Relaxed structures: GeAs

In a sheet of GeAs, a fraction x of the Ge atoms was replaced by Si. Every composition used one cell of 12 atoms with 6 of these sites, and the atoms and the in-plane lattice relaxed.

A sheet of SiAs, relaxed in PBEsol (GPAW):
12
Lattice="10.6888 -0.0137 0 -0.6218 3.6063 0 0 0 17.8685" pbc="T T F"
As 7.974 1.375 6.502
As 4.392 2.614 7.133
As 0.87 0.15 7.189
Si 6.677 3.008 7.658
Si 9.891 1.706 7.872
Si 4.342 0.749 8.634
Si 2.116 0.365 9.234
Si 6.634 3.001 9.997
Si 9.848 1.698 10.211
As 5.588 0.963 10.68
As 1.444 2.106 10.736
As 8.551 3.331 11.367
